Relaxed structures: CdZn2S2Se

Films of CdZn2S2Se with (100) faces were cut to different thicknesses. Each has the bulk's composition, and bare surfaces. Indices refer to the conventional cell of the ordered crystal (I-4m2). The in-plane lattice was held at the bulk's, and all atoms relaxed.

The (100) surface of CdZn2S2Se (I-4m2), 4.0 Å film, relaxed in r2SCAN (VASP):
12
Lattice="17.0803 0 0 0 3.9738 0 0 0 14.9755" pbc="T T F"
Se 13.074 0 5.86
S 6.97 0 6.491
S 1.924 0 6.742
Zn 13.987 1.987 6.841
Cd 8.252 1.987 7.171
Zn 11.303 0 7.444
Zn 2.763 1.987 7.532
Cd 16.792 0 7.804
Zn 5.447 0 8.134
S 10.465 1.987 8.234
S 15.51 1.987 8.484
Se 4.534 1.987 9.116

The (100) surface of CdZn2S2Se (I-4m2), 4.0 Å film, relaxed in PBEsol (GPAW):
12
Lattice="16.9186 0 0 0 3.9471 0 0 0 14.9755" pbc="T T F"
Se 12.929 0 5.866
S 6.933 0 6.509
S 1.903 0 6.687
Zn 13.851 1.974 6.851
Cd 8.185 1.974 7.212
Zn 11.186 0 7.469
Zn 2.726 1.974 7.507
Cd 16.644 0 7.764
Zn 5.391 0 8.124
S 10.362 1.974 8.289
S 15.392 1.974 8.467
Se 4.469 1.974 9.11

The (100) surface of CdZn2S2Se (I-4m2), 5.9 Å film, relaxed in r2SCAN (VASP):
18
Lattice="17.0803 0 0 0 3.9738 0 0 0 16.9511" pbc="T T F"
S 1.597 0 6.322
Se 12.84 0 6.326
S 7.002 0 6.427
Zn 2.607 1.987 6.83
Cd 8.371 1.987 6.844
Zn 14 1.987 6.92
Cd 0.224 0 8.476
Zn 5.872 0 8.476
Zn 11.616 0 8.476
Se 4.386 1.987 8.476
S 10.294 1.987 8.476
S 15.684 1.987 8.476
Zn 14 1.987 10.031
Zn 2.607 1.987 10.122
Cd 8.371 1.987 10.107
S 7.002 0 10.524
S 1.597 0 10.629
Se 12.84 0 10.625

The (100) surface of CdZn2S2Se (I-4m2), 5.9 Å film, relaxed in PBEsol (GPAW):
18
Lattice="16.9186 0 0 0 3.9471 0 0 0 16.9511" pbc="T T F"
S 1.562 0 6.331
Se 12.708 0 6.326
S 6.943 0 6.425
Zn 2.573 1.974 6.86
Cd 8.285 1.974 6.878
Zn 13.868 1.974 6.941
Cd 0.229 0 8.476
Zn 5.838 0 8.476
Zn 11.517 0 8.476
Se 4.362 1.974 8.476
S 10.199 1.974 8.476
S 15.557 1.974 8.476
Zn 13.868 1.974 10.01
Zn 2.573 1.974 10.091
Cd 8.285 1.974 10.073
S 6.943 0 10.526
S 1.562 0 10.62
Se 12.708 0 10.625

The (100) surface of CdZn2S2Se (I-4m2), 7.9 Å film, relaxed in r2SCAN (VASP):
24
Lattice="17.0803 0 0 0 3.9738 0 0 0 18.9266" pbc="T T F"
S 1.55 0 6.296
S 6.966 0 6.292
Se 12.961 0 6.352
Zn 2.529 1.987 6.877
Cd 8.271 1.987 6.909
Zn 14.018 1.987 7.138
Zn 5.754 0 8.236
Zn 11.526 0 8.313
Cd 0.149 0 8.38
S 10.235 1.987 8.437
Se 4.317 1.987 8.479
S 15.665 1.987 8.707
S 7.125 0 10.219
Se 12.858 0 10.448
S 1.694 0 10.49
Cd 8.689 1.987 10.547
Zn 2.986 1.987 10.614
Zn 14.295 1.987 10.69
Zn 5.478 0 11.789
Zn 11.069 0 12.05
Cd 16.812 0 12.017
Se 4.421 1.987 12.574
S 10.09 1.987 12.631
S 15.506 1.987 12.635

The (100) surface of CdZn2S2Se (I-4m2), 7.9 Å film, relaxed in PBEsol (GPAW):
24
Lattice="16.9186 0 0 0 3.9471 0 0 0 18.9266" pbc="T T F"
S 1.506 0 6.312
S 6.921 0 6.301
Se 12.823 0 6.354
Zn 2.487 1.974 6.905
Cd 8.195 1.974 6.947
Zn 13.877 1.974 7.154
Zn 5.719 0 8.243
Zn 11.426 0 8.329
Cd 0.148 0 8.397
Se 4.286 1.974 8.482
S 10.14 1.974 8.454
S 15.525 1.974 8.712
S 7.066 0 10.215
Se 12.745 0 10.444
S 1.68 0 10.473
Cd 8.607 1.974 10.53
Zn 2.967 1.974 10.597
Zn 14.178 1.974 10.684
Zn 5.418 0 11.773
Zn 10.946 0 12.022
Cd 16.654 0 11.98
Se 4.364 1.974 12.573
S 9.965 1.974 12.614
S 15.38 1.974 12.626

The (100) surface of CdZn2S2Se (I-4m2), 9.9 Å film, relaxed in r2SCAN (VASP):
30
Lattice="17.0803 0 0 0 3.9738 0 0 0 20.9022" pbc="T T F"
S 1.595 0 6.272
Se 12.823 0 6.305
S 6.922 0 6.421
Zn 2.572 1.987 6.843
Cd 8.258 1.987 6.906
Zn 13.925 1.987 7.005
Cd 0.136 0 8.331
Zn 5.781 0 8.431
Zn 11.518 0 8.368
S 10.225 1.987 8.43
Se 4.334 1.987 8.478
S 15.633 1.987 8.508
S 1.595 0 10.451
S 7.057 0 10.451
Se 12.874 0 10.451
Zn 2.887 1.987 10.451
Cd 8.663 1.987 10.451
Zn 14.335 1.987 10.451
Se 4.334 1.987 12.424
S 15.633 1.987 12.394
Zn 5.781 0 12.471
Zn 11.518 0 12.534
S 10.225 1.987 12.473
Cd 0.136 0 12.571
Zn 13.925 1.987 13.897
Cd 8.258 1.987 13.997
Zn 2.572 1.987 14.059
S 6.922 0 14.481
S 1.595 0 14.63
Se 12.823 0 14.598

The (100) surface of CdZn2S2Se (I-4m2), 9.9 Å film, relaxed in PBEsol (GPAW):
30
Lattice="16.9186 0 0 0 3.9471 0 0 0 20.9022" pbc="T T F"
S 1.548 0 6.291
Se 12.699 0 6.312
S 6.866 0 6.441
Zn 2.526 1.974 6.876
Cd 8.17 1.974 6.97
Zn 13.798 1.974 7.035
Cd 0.138 0 8.355
Zn 5.736 0 8.447
Zn 11.415 0 8.372
Se 4.295 1.974 8.49
S 10.132 1.974 8.451
S 15.503 1.974 8.527
S 1.576 0 10.451
S 7.005 0 10.451
Se 12.752 0 10.451
Zn 2.855 1.974 10.451
Cd 8.588 1.974 10.451
Zn 14.202 1.974 10.451
Se 4.295 1.974 12.412
S 15.503 1.974 12.376
Cd 0.138 0 12.547
Zn 5.736 0 12.455
Zn 11.415 0 12.53
S 10.132 1.974 12.452
Cd 8.17 1.974 13.932
Zn 13.798 1.974 13.867
Zn 2.526 1.974 14.026
S 6.866 0 14.461
S 1.548 0 14.611
Se 12.699 0 14.591
